Relaxed structures: Pd5InAs

One point defect at a time was put into Pd5InAs: Pd-on-As antisite; In vacancy; As interstitial. The perfect cell has 28 atoms. Its lattice was held, and the atoms relaxed.

A neutral Pd-on-As antisite in Pd5InAs (P4/mmm), 28-atom cell, relaxed in PBEsol (VASP):
{"group": "I4/mmm", "cell": {"a": 7.975, "c": 13.934}, "sites": [["As", "2a", 0, 0, 0], ["As", "4c", 0, 0.5, 0], ["In", "8f", 0.25, 0.25, 0.25], ["Pd", "2b", 0, 0, 0.5], ["Pd", "4d", 0, 0.5, 0.25], ["Pd", "4e", 0, 0, 0.2518], ["Pd", "16n", 0, 0.2484, 0.1058], ["Pd", "16n", 0, 0.2568, 0.3895]]}

A neutral In vacancy in Pd5InAs (P4/mmm), 28-atom cell, relaxed in PBEsol (VASP):
{"group": "I4/mmm", "cell": {"a": 7.975, "c": 13.934}, "sites": [["As", "8f", 0.25, 0.25, 0.25], ["In", "2b", 0, 0, 0.5], ["In", "4c", 0, 0.5, 0], ["Pd", "8h", 0.2455, 0.2455, 0], ["Pd", "16n", 0, 0.247, 0.1437], ["Pd", "16n", 0, 0.251, 0.357]]}

A neutral As interstitial in Pd5InAs (P4/mmm), 28-atom cell, relaxed in PBEsol (VASP):
{"group": "I4/mmm", "cell": {"a": 7.975, "c": 13.934}, "sites": [["As", "2a", 0, 0, 0], ["As", "8h", 0.2406, 0.2406, 0.5], ["In", "4d", 0, 0.5, 0.25], ["In", "4e", 0, 0, 0.2466], ["Pd", "8f", 0.25, 0.25, 0.25], ["Pd", "16n", 0, 0.2455, 0.39], ["Pd", "16n", 0, 0.2617, 0.1065]]}
